Relaxed structures: Cd2HgSe2Te

One point defect at a time was put into Cd2HgSe2Te: Te-on-Se antisite (next to 3 Cd and 1 Hg); Hg-on-Cd antisite (next to 2 Se and 2 Te); Te vacancy. The perfect cell has 36 atoms. Its lattice was held, and the atoms relaxed.

Cd2HgSe2Te (Cm), relaxed in r2SCAN+D4:
{"group": "Cm", "cell": {"a": 14.681, "b": 4.439, "c": 6.241, "beta": 115.11}, "sites": [["Cd", "2a", 0.1657, 0.5, 0.643], ["Cd", "2a", 0.3409, 0, 0.3546], ["Hg", "2a", 0.4942, 0.5, 0.002], ["Se", "2a", 0.3338, 0.5, 0.5822], ["Se", "2a", 0.4974, 0, 0.249], ["Te", "2a", 0.1679, 0, 0.9192]]}

A neutral Te-on-Se antisite (next to 3 Cd and 1 Hg) in Cd2HgSe2Te (Cm), 36-atom cell, relaxed in HSE06:
36
Lattice="-7.3798 6.6824 -0.0059 7.3798 6.6824 0.0059 5.3579 0 -11.3547" pbc="T T T"
Se 2.679 4.452 -10.877
Se 10.059 6.686 -10.871
Se 2.673 8.91 -10.871
Cd 2.102 2.227 -9.512
Cd 2.147 6.679 -9.495
Cd 2.147 11.141 -9.495
Te 6.733 4.461 -9.017
Te -0.647 6.676 -9.023
Te 6.702 8.91 -9.004
Cd 5.877 2.227 -7.564
Cd -1.387 4.464 -7.463
Cd 5.993 6.673 -7.457
Se 3.272 2.227 -7.13
Se 3.361 6.67 -7.131
Se 3.361 11.15 -7.131
Hg 2.65 4.47 -5.758
Hg 10.029 6.667 -5.752
Hg 2.715 8.91 -5.77
Se 0.02 4.425 -5.205
Se 7.4 6.712 -5.199
Te -0.012 8.91 -5.194
Cd -0.526 2.227 -3.805
Cd 6.797 4.574 -3.743
Cd -0.583 6.564 -3.749
Te 4.006 4.47 -3.298
Te -3.374 6.667 -3.304
Te 4.07 8.91 -3.302
Cd 3.282 2.227 -1.765
Cd 3.265 6.698 -1.764
Cd 3.265 11.122 -1.764
Se 0.647 2.227 -1.426
Se 0.634 6.676 -1.405
Se 0.634 11.144 -1.405
Hg -0.057 4.448 -0.07
Hg 7.323 6.689 -0.064
Hg -0.075 8.91 -0.078

A neutral Te-on-Se antisite (next to 3 Cd and 1 Hg) in Cd2HgSe2Te (Cm), 36-atom cell, relaxed in PBEsol:
36
Lattice="-7.3109 6.6158 -0.0046 7.3109 6.6158 0.0046 5.31 0 -11.2526" pbc="T T T"
Se 2.652 4.407 -10.776
Se 9.963 6.619 -10.771
Se 2.645 8.821 -10.769
Cd 2.079 2.205 -9.428
Cd 2.128 6.613 -9.41
Cd 2.128 11.029 -9.41
Te 6.675 4.416 -8.933
Te -0.636 6.61 -8.938
Te 6.639 8.821 -8.921
Cd 5.821 2.205 -7.489
Cd -1.369 4.42 -7.388
Cd 5.942 6.606 -7.383
Se 3.243 2.205 -7.072
Se 3.337 6.603 -7.073
Se 3.337 11.039 -7.073
Hg 2.628 4.426 -5.713
Hg 9.939 6.6 -5.709
Hg 2.696 8.821 -5.731
Se 0.02 4.381 -5.155
Se 7.331 6.645 -5.15
Te -0.015 8.821 -5.143
Cd -0.523 2.205 -3.771
Cd 6.731 4.531 -3.708
Cd -0.58 6.496 -3.713
Te 3.971 4.428 -3.264
Te -3.34 6.599 -3.269
Te 4.033 8.821 -3.272
Cd 3.255 2.205 -1.744
Cd 3.234 6.634 -1.741
Cd 3.234 11.008 -1.741
Se 0.647 2.205 -1.42
Se 0.632 6.609 -1.395
Se 0.632 11.033 -1.395
Hg -0.059 4.399 -0.076
Hg 7.252 6.627 -0.071
Hg -0.078 8.821 -0.085

A neutral Te-on-Se antisite (next to 3 Cd and 1 Hg) in Cd2HgSe2Te (Cm), 36-atom cell, relaxed in r2SCAN:
36
Lattice="-7.3751 6.6845 -0.0079 7.3751 6.6845 0.0079 5.3515 0 -11.336" pbc="T T T"
Se 2.668 4.452 -10.858
Se 10.044 6.688 -10.85
Se 2.661 8.913 -10.851
Cd 2.098 2.228 -9.501
Cd 2.148 6.68 -9.484
Cd 2.148 11.145 -9.484
Te 6.732 4.462 -8.995
Te -0.643 6.679 -9.003
Te 6.696 8.913 -8.986
Cd 5.865 2.228 -7.551
Cd -1.387 4.465 -7.451
Cd 5.988 6.676 -7.443
Se 3.265 2.228 -7.124
Se 3.361 6.674 -7.127
Se 3.361 11.151 -7.127
Hg 2.709 8.913 -5.759
Hg 2.653 4.476 -5.749
Hg 10.028 6.665 -5.741
Se 0.016 4.424 -5.197
Se 7.391 6.717 -5.189
Te -0.022 8.913 -5.182
Cd -0.522 2.228 -3.803
Cd 6.792 4.582 -3.738
Cd -0.583 6.559 -3.746
Te 4.004 4.473 -3.283
Te -3.371 6.668 -3.291
Te 4.072 8.913 -3.291
Cd 3.277 2.228 -1.758
Cd 3.258 6.704 -1.757
Cd 3.258 11.122 -1.757
Se 0.647 2.228 -1.429
Se 0.633 6.677 -1.407
Se 0.633 11.148 -1.407
Hg -0.056 4.448 -0.067
Hg 7.319 6.693 -0.059
Hg -0.078 8.913 -0.081

A neutral Te-on-Se antisite (next to 3 Cd and 1 Hg) in Cd2HgSe2Te (Cm), 36-atom cell, relaxed in r2SCAN+D4:
36
Lattice="-7.3454 6.658 -0.0094 7.3454 6.658 0.0094 5.3275 0 -11.2882" pbc="T T T"
Se 2.655 4.435 -10.813
Se 10 6.662 -10.803
Se 2.647 8.877 -10.805
Cd 2.087 2.219 -9.463
Cd 2.139 6.654 -9.445
Cd 2.139 11.101 -9.445
Te 6.705 4.444 -8.957
Te -0.641 6.652 -8.966
Te 6.667 8.877 -8.949
Cd 5.838 2.219 -7.517
Cd -1.381 4.447 -7.42
Cd 5.964 6.65 -7.41
Se 3.248 2.219 -7.094
Se 3.347 6.648 -7.097
Se 3.347 11.107 -7.097
Hg 2.643 4.459 -5.726
Hg 9.989 6.637 -5.716
Hg 2.696 8.877 -5.735
Se 0.017 4.407 -5.176
Se 7.362 6.69 -5.167
Te -0.025 8.877 -5.159
Cd -0.519 2.219 -3.789
Cd 6.763 4.565 -3.722
Cd -0.583 6.532 -3.731
Te 3.987 4.456 -3.268
Te -3.359 6.641 -3.277
Te 4.056 8.877 -3.277
Cd 3.262 2.219 -1.749
Cd 3.243 6.679 -1.748
Cd 3.243 11.076 -1.748
Se 0.643 2.219 -1.423
Se 0.629 6.651 -1.401
Se 0.629 11.104 -1.401
Hg -0.056 4.43 -0.067
Hg 7.289 6.667 -0.057
Hg -0.079 8.877 -0.083

A neutral Hg-on-Cd antisite (next to 2 Se and 2 Te) in Cd2HgSe2Te (Cm), 36-atom cell, relaxed in HSE06:
36
Lattice="-7.3798 6.6824 -0.0059 7.3798 6.6824 0.0059 5.3579 0 -11.3547" pbc="T T T"
Se 2.682 4.454 -10.872
Se 10.062 6.683 -10.866
Se 2.683 8.91 -10.872
Cd 2.13 2.227 -9.488
Cd 2.138 6.684 -9.49
Cd 2.138 11.136 -9.49
Te 6.719 4.478 -9.002
Te -0.661 6.659 -9.008
Te 6.714 8.91 -8.991
Hg 5.984 2.227 -7.505
Cd 5.955 6.69 -7.434
Cd 5.955 11.13 -7.434
Se 3.326 2.227 -7.113
Se 3.317 6.685 -7.107
Se 3.317 11.135 -7.107
Hg 2.63 4.45 -5.755
Hg 10.01 6.688 -5.75
Hg 2.617 8.91 -5.74
Se 0.004 4.454 -5.192
Se 7.384 6.683 -5.186
Se -0.002 8.91 -5.202
Cd -0.547 2.227 -3.812
Cd -0.552 6.686 -3.82
Cd -0.552 11.134 -3.82
Te 4.035 4.455 -3.315
Te -3.345 6.682 -3.321
Te 4.039 8.91 -3.311
Cd 3.285 2.227 -1.77
Cd 3.283 6.682 -1.768
Cd 3.283 11.138 -1.768
Se 0.644 2.227 -1.433
Se 0.642 6.685 -1.44
Se 0.642 11.134 -1.44
Hg -0.054 4.458 -0.083
Hg 7.326 6.68 -0.077
Hg -0.049 8.91 -0.076

A neutral Hg-on-Cd antisite (next to 2 Se and 2 Te) in Cd2HgSe2Te (Cm), 36-atom cell, relaxed in PBEsol:
36
Lattice="-7.3109 6.6158 -0.0046 7.3109 6.6158 0.0046 5.31 0 -11.2526" pbc="T T T"
Se 2.657 4.408 -10.77
Se 9.968 6.618 -10.765
Se 2.658 8.821 -10.771
Cd 2.108 2.205 -9.404
Cd 2.118 6.616 -9.407
Cd 2.118 11.026 -9.407
Te 6.66 4.436 -8.922
Te -0.651 6.59 -8.926
Te 6.653 8.821 -8.908
Hg 5.927 2.205 -7.422
Cd 5.901 6.623 -7.36
Cd 5.901 11.019 -7.36
Se 3.295 2.205 -7.053
Se 3.291 6.618 -7.049
Se 3.291 11.024 -7.049
Hg 2.602 4.407 -5.71
Hg 9.913 6.619 -5.706
Hg 2.598 8.821 -5.696
Se 0 4.411 -5.141
Se 7.311 6.615 -5.136
Se 0 8.821 -5.147
Cd -0.544 2.205 -3.778
Cd -0.549 6.62 -3.784
Cd -0.549 11.022 -3.784
Te 3.999 4.411 -3.283
Te -3.312 6.616 -3.288
Te 4.004 8.821 -3.277
Cd 3.256 2.205 -1.747
Cd 3.255 6.615 -1.745
Cd 3.255 11.027 -1.745
Se 0.643 2.205 -1.427
Se 0.642 6.619 -1.433
Se 0.642 11.023 -1.433
Hg -0.053 4.414 -0.092
Hg 7.258 6.613 -0.088
Hg -0.049 8.821 -0.084

A neutral Hg-on-Cd antisite (next to 2 Se and 2 Te) in Cd2HgSe2Te (Cm), 36-atom cell, relaxed in r2SCAN:
36
Lattice="-7.3751 6.6845 -0.0079 7.3751 6.6845 0.0079 5.3515 0 -11.336" pbc="T T T"
Se 2.673 4.455 -10.852
Se 2.673 8.913 -10.853
Se 10.048 6.686 -10.844
Cd 2.128 2.228 -9.479
Cd 2.14 6.686 -9.48
Cd 2.14 11.139 -9.48
Te 6.718 4.487 -8.984
Te -0.657 6.654 -8.992
Te 6.71 8.913 -8.968
Hg 5.976 2.228 -7.497
Cd 5.945 6.694 -7.415
Cd 5.945 11.132 -7.415
Se 3.317 2.228 -7.108
Se 3.313 6.688 -7.101
Se 3.313 11.137 -7.101
Hg 2.628 4.451 -5.746
Hg 10.003 6.69 -5.738
Hg 2.614 8.913 -5.724
Se -0.004 4.456 -5.181
Se 7.371 6.685 -5.173
Se -0.008 8.913 -5.189
Cd -0.544 2.228 -3.81
Cd -0.551 6.689 -3.819
Cd -0.551 11.137 -3.819
Te 4.034 4.457 -3.303
Te -3.341 6.684 -3.311
Te 4.041 8.913 -3.296
Cd 3.281 2.228 -1.764
Cd 3.279 6.683 -1.761
Cd 3.279 11.142 -1.761
Se 0.645 2.228 -1.437
Se 0.642 6.688 -1.445
Se 0.642 11.137 -1.445
Hg -0.052 4.46 -0.084
Hg 7.323 6.681 -0.076
Hg -0.047 8.913 -0.075

A neutral Hg-on-Cd antisite (next to 2 Se and 2 Te) in Cd2HgSe2Te (Cm), 36-atom cell, relaxed in r2SCAN+D4:
36
Lattice="-7.3454 6.658 -0.0094 7.3454 6.658 0.0094 5.3275 0 -11.2882" pbc="T T T"
Se 2.66 4.438 -10.806
Se 10.005 6.659 -10.797
Se 2.66 8.877 -10.807
Cd 2.118 2.219 -9.44
Cd 2.13 6.66 -9.44
Cd 2.13 11.095 -9.44
Te -0.656 6.626 -8.956
Te 6.69 4.471 -8.947
Te 6.682 8.877 -8.93
Hg 5.951 2.219 -7.467
Cd 5.918 6.667 -7.382
Cd 5.918 11.087 -7.382
Se 3.302 2.219 -7.079
Se 3.296 6.662 -7.07
Se 3.296 11.093 -7.07
Hg 2.616 4.433 -5.723
Hg 9.962 6.664 -5.714
Hg 2.602 8.877 -5.699
Se -0.004 4.439 -5.159
Se -0.011 8.877 -5.169
Se 7.341 6.658 -5.15
Cd -0.541 2.219 -3.795
Cd -0.55 6.662 -3.804
Cd -0.55 11.092 -3.804
Te 4.018 4.439 -3.289
Te -3.328 6.657 -3.298
Te 4.025 8.877 -3.281
Cd 3.267 2.219 -1.755
Cd 3.264 6.657 -1.752
Cd 3.264 11.098 -1.752
Se 0.642 2.219 -1.431
Se 0.638 6.662 -1.44
Se 0.638 11.092 -1.44
Hg -0.052 4.442 -0.086
Hg 7.293 6.654 -0.076
Hg -0.046 8.877 -0.074

A neutral Te vacancy in Cd2HgSe2Te (Cm), 36-atom cell, relaxed in HSE06:
35
Lattice="-7.3798 6.6824 -0.0059 7.3798 6.6824 0.0059 5.3579 0 -11.3547" pbc="T T T"
Se 2.649 4.415 -10.976
Se 2.649 8.95 -10.976
Se 10.209 6.682 -10.907
Cd 2.65 6.682 -9.711
Cd 9.455 4.54 -9.595
Cd 9.455 8.825 -9.595
Hg -1.609 6.682 -9.504
Te 6.647 4.421 -9.124
Te 6.647 8.944 -9.124
Cd 5.989 6.682 -7.535
Cd 5.843 2.431 -7.37
Cd 5.843 10.934 -7.37
Se 3.245 2.197 -7.176
Se 3.307 6.682 -7.186
Se 3.245 11.168 -7.176
Hg 2.64 4.433 -5.786
Hg 2.64 8.932 -5.786
Hg 9.966 6.682 -5.692
Se -0.008 4.466 -5.259
Se -0.008 8.899 -5.259
Se 7.338 6.682 -5.241
Cd -0.52 2.223 -3.775
Cd -0.555 6.682 -3.843
Cd -0.52 11.142 -3.775
Te 4.029 4.465 -3.361
Te 4.029 8.899 -3.361
Te -3.343 6.682 -3.334
Cd 3.14 2.25 -1.85
Cd 3.14 11.115 -1.85
Cd 3.344 6.682 -1.719
Se 0.655 6.682 -1.478
Se 0.575 2.052 -1.397
Se 0.575 11.313 -1.397
Hg -0.069 4.336 -0.363
Hg -0.069 9.029 -0.363

A neutral Te vacancy in Cd2HgSe2Te (Cm), 36-atom cell, relaxed in PBEsol:
35
Lattice="-7.3109 6.6158 -0.0046 7.3109 6.6158 0.0046 5.31 0 -11.2526" pbc="T T T"
Se 2.627 4.365 -10.891
Se 2.627 8.867 -10.891
Se 10.184 6.616 -10.801
Cd 2.654 6.616 -9.632
Cd 9.367 4.487 -9.512
Cd 9.367 8.744 -9.512
Hg -1.827 6.616 -9.284
Te 6.59 4.368 -9.051
Te 6.59 8.863 -9.051
Cd 5.944 6.616 -7.47
Cd 5.812 2.319 -7.36
Cd 5.812 10.913 -7.36
Se 3.217 2.175 -7.119
Se 3.291 6.616 -7.12
Se 3.217 11.057 -7.119
Hg 2.625 4.391 -5.733
Hg 2.625 8.841 -5.733
Hg 9.882 6.616 -5.645
Se -0.009 4.423 -5.221
Se 7.266 6.616 -5.191
Se -0.009 8.809 -5.221
Cd -0.524 6.616 -3.804
Cd -0.509 2.211 -3.747
Cd -0.509 11.021 -3.747
Te 3.998 4.403 -3.314
Te -3.292 6.616 -3.295
Te 3.998 8.829 -3.314
Cd 3.081 2.21 -1.829
Cd 3.081 11.022 -1.829
Cd 3.351 6.616 -1.712
Se 0.685 6.616 -1.459
Se 0.54 1.971 -1.365
Se 0.54 11.26 -1.365
Hg -0.056 4.283 -0.37
Hg -0.056 8.949 -0.37

A neutral Te vacancy in Cd2HgSe2Te (Cm), 36-atom cell, relaxed in r2SCAN:
35
Lattice="-7.3751 6.6845 -0.0079 7.3751 6.6845 0.0079 5.3515 0 -11.336" pbc="T T T"
Se 2.63 4.413 -10.957
Se 2.63 8.956 -10.957
Se 10.243 6.684 -10.885
Cd 2.646 6.684 -9.702
Cd 9.445 4.549 -9.584
Cd 9.445 8.82 -9.584
Hg -1.618 6.684 -9.399
Te 6.638 4.418 -9.12
Te 6.638 8.951 -9.12
Cd 5.974 6.684 -7.535
Cd 5.847 2.4 -7.381
Cd 5.847 10.969 -7.381
Se 3.245 2.187 -7.175
Se 3.296 6.684 -7.176
Se 3.245 11.182 -7.175
Hg 2.655 4.423 -5.774
Hg 2.655 8.946 -5.774
Hg 9.956 6.684 -5.661
Se -0.009 4.464 -5.256
Se -0.009 8.905 -5.256
Se 7.317 6.684 -5.237
Cd -0.518 2.225 -3.777
Cd -0.534 6.684 -3.845
Cd -0.518 11.144 -3.777
Te 4.026 4.461 -3.337
Te -3.325 6.684 -3.316
Te 4.026 8.908 -3.337
Cd 3.117 2.243 -1.838
Cd 3.117 11.126 -1.838
Cd 3.356 6.684 -1.697
Se 0.665 6.684 -1.475
Se 0.554 2.01 -1.385
Se 0.554 11.359 -1.385
Hg -0.078 4.322 -0.394
Hg -0.078 9.047 -0.394

A neutral Te vacancy in Cd2HgSe2Te (Cm), 36-atom cell, relaxed in r2SCAN+D4:
35
Lattice="-7.3454 6.658 -0.0094 7.3454 6.658 0.0094 5.3275 0 -11.2882" pbc="T T T"
Se 2.607 4.395 -10.908
Se 2.607 8.921 -10.908
Se 10.231 6.658 -10.846
Cd 2.601 6.658 -9.654
Cd 9.407 4.54 -9.548
Cd 9.407 8.776 -9.548
Hg -1.56 6.658 -9.411
Te 6.61 4.402 -9.083
Te 6.61 8.914 -9.083
Cd 5.938 6.658 -7.5
Cd 5.837 2.366 -7.367
Cd 5.837 10.95 -7.367
Se 3.239 2.17 -7.151
Se 3.239 11.146 -7.151
Se 3.27 6.658 -7.141
Hg 2.648 4.395 -5.754
Hg 2.648 8.921 -5.754
Hg 9.912 6.658 -5.634
Se -0.008 4.443 -5.233
Se 7.28 6.658 -5.21
Se -0.008 8.873 -5.233
Cd -0.521 2.216 -3.753
Cd -0.524 6.658 -3.829
Cd -0.521 11.1 -3.753
Te 4.003 4.437 -3.317
Te -3.309 6.658 -3.3
Te 4.003 8.879 -3.317
Cd 3.089 2.228 -1.824
Cd 3.089 11.088 -1.824
Cd 3.348 6.658 -1.686
Se 0.665 6.658 -1.462
Se 0.536 1.981 -1.359
Se 0.536 11.335 -1.359
Hg -0.084 4.303 -0.39
Hg -0.084 9.013 -0.39
